Relaxed structures: Ca3GeO

A uniaxial stress strained Ca3GeO along [010]. Positive strain is tensile. The atoms and the rest of the lattice relaxed, so that the only stress is the imposed one.

Ca3GeO (Imma), relaxed in HSE06 (our DFT code):
{"group": "Imma", "cell": {"a": 6.666, "b": 9.429, "c": 6.687}, "sites": [["Ca", "4e", 0, 0.25, 0.0351], ["Ca", "8g", 0.25, 0.0178, 0.75], ["Ge", "4e", 0, 0.25, 0.5007], ["O", "4a", 0, 0, 0]]}

Ca3GeO (Imma), +0.75% uniaxial strain along [010], relaxed in HSE06 (our DFT code):
{"group": "Imma", "cell": {"a": 6.658, "b": 9.5, "c": 6.677}, "sites": [["Ca", "4e", 0, 0.25, 0.0349], ["Ca", "8g", 0.25, 0.0179, 0.75], ["Ge", "4e", 0, 0.25, 0.5015], ["O", "4a", 0, 0, 0]]}

Ca3GeO (Imma), +0.75% uniaxial strain along [010], relaxed in PBEsol (Quantum ESPRESSO):
{"group": "Imma", "cell": {"a": 6.593, "b": 9.401, "c": 6.614}, "sites": [["Ca", "4e", 0, 0.25, 0.0382], ["Ca", "8g", 0.25, 0.0196, 0.75], ["Ge", "4e", 0, 0.25, 0.5017], ["O", "4a", 0, 0, 0]]}

Ca3GeO (Imma), +0.75% uniaxial strain along [010], relaxed in r2SCAN (our DFT code):
{"group": "Imma", "cell": {"a": 6.64, "b": 9.474, "c": 6.662}, "sites": [["Ca", "4e", 0, 0.25, 0.0393], ["Ca", "8g", 0.25, 0.0202, 0.75], ["Ge", "4e", 0, 0.25, 0.5019], ["O", "4a", 0, 0, 0]]}

Ca3GeO (Imma), +1.5% uniaxial strain along [010], relaxed in HSE06 (our DFT code):
{"group": "Imma", "cell": {"a": 6.651, "b": 9.571, "c": 6.667}, "sites": [["Ca", "4e", 0, 0.25, 0.035], ["Ca", "8g", 0.25, 0.0182, 0.75], ["Ge", "4e", 0, 0.25, 0.5023], ["O", "4a", 0, 0, 0]]}

Ca3GeO (Imma), +1.5% uniaxial strain along [010], relaxed in PBEsol (Quantum ESPRESSO):
{"group": "Imma", "cell": {"a": 6.586, "b": 9.471, "c": 6.603}, "sites": [["Ca", "4e", 0, 0.25, 0.0377], ["Ca", "8g", 0.25, 0.0196, 0.75], ["Ge", "4e", 0, 0.25, 0.5025], ["O", "4a", 0, 0, 0]]}

Ca3GeO (Imma), +1.5% uniaxial strain along [010], relaxed in r2SCAN (our DFT code):
{"group": "Imma", "cell": {"a": 6.633, "b": 9.545, "c": 6.653}, "sites": [["Ca", "4e", 0, 0.25, 0.0395], ["Ca", "8g", 0.25, 0.0206, 0.75], ["Ge", "4e", 0, 0.25, 0.5027], ["O", "4a", 0, 0, 0]]}

Ca3GeO (Imma), +2.25% uniaxial strain along [010], relaxed in HSE06 (our DFT code):
{"group": "Imma", "cell": {"a": 6.644, "b": 9.642, "c": 6.658}, "sites": [["Ca", "4e", 0, 0.25, 0.0355], ["Ca", "8g", 0.25, 0.0186, 0.75], ["Ge", "4e", 0, 0.25, 0.5031], ["O", "4a", 0, 0, 0]]}

Ca3GeO (Imma), +2.25% uniaxial strain along [010], relaxed in PBEsol (Quantum ESPRESSO):
{"group": "Imma", "cell": {"a": 6.579, "b": 9.541, "c": 6.593}, "sites": [["Ca", "4e", 0, 0.25, 0.0375], ["Ca", "8g", 0.25, 0.0197, 0.75], ["Ge", "4e", 0, 0.25, 0.5033], ["O", "4a", 0, 0, 0]]}

Ca3GeO (Imma), +2.25% uniaxial strain along [010], relaxed in r2SCAN (our DFT code):
{"group": "Imma", "cell": {"a": 6.626, "b": 9.615, "c": 6.644}, "sites": [["Ca", "4e", 0, 0.25, 0.04], ["Ca", "8g", 0.25, 0.0211, 0.75], ["Ge", "4e", 0, 0.25, 0.5037], ["O", "4a", 0, 0, 0]]}

Ca3GeO (Imma), +2.25% uniaxial strain along [010], other dimensions held, relaxed in HSE06 (our DFT code):
{"group": "Imma", "cell": {"a": 6.666, "b": 9.642, "c": 6.689}, "sites": [["Ca", "4e", 0, 0.25, 0.0364], ["Ca", "8g", 0.25, 0.019, 0.75], ["Ge", "4e", 0, 0.25, 0.5028], ["O", "4a", 0, 0, 0]]}

Ca3GeO (Imma), +2.25% uniaxial strain along [010], other dimensions held, relaxed in PBEsol (Quantum ESPRESSO):
{"group": "Imma", "cell": {"a": 6.601, "b": 9.541, "c": 6.626}, "sites": [["Ca", "4e", 0, 0.25, 0.0387], ["Ca", "8g", 0.25, 0.0202, 0.75], ["Ge", "4e", 0, 0.25, 0.5031], ["O", "4a", 0, 0, 0]]}

Ca3GeO (Imma), +2.25% uniaxial strain along [010], other dimensions held, relaxed in r2SCAN (our DFT code):
{"group": "Imma", "cell": {"a": 6.647, "b": 9.615, "c": 6.672}, "sites": [["Ca", "4e", 0, 0.25, 0.0408], ["Ca", "8g", 0.25, 0.0214, 0.75], ["Ge", "4e", 0, 0.25, 0.5034], ["O", "4a", 0, 0, 0]]}
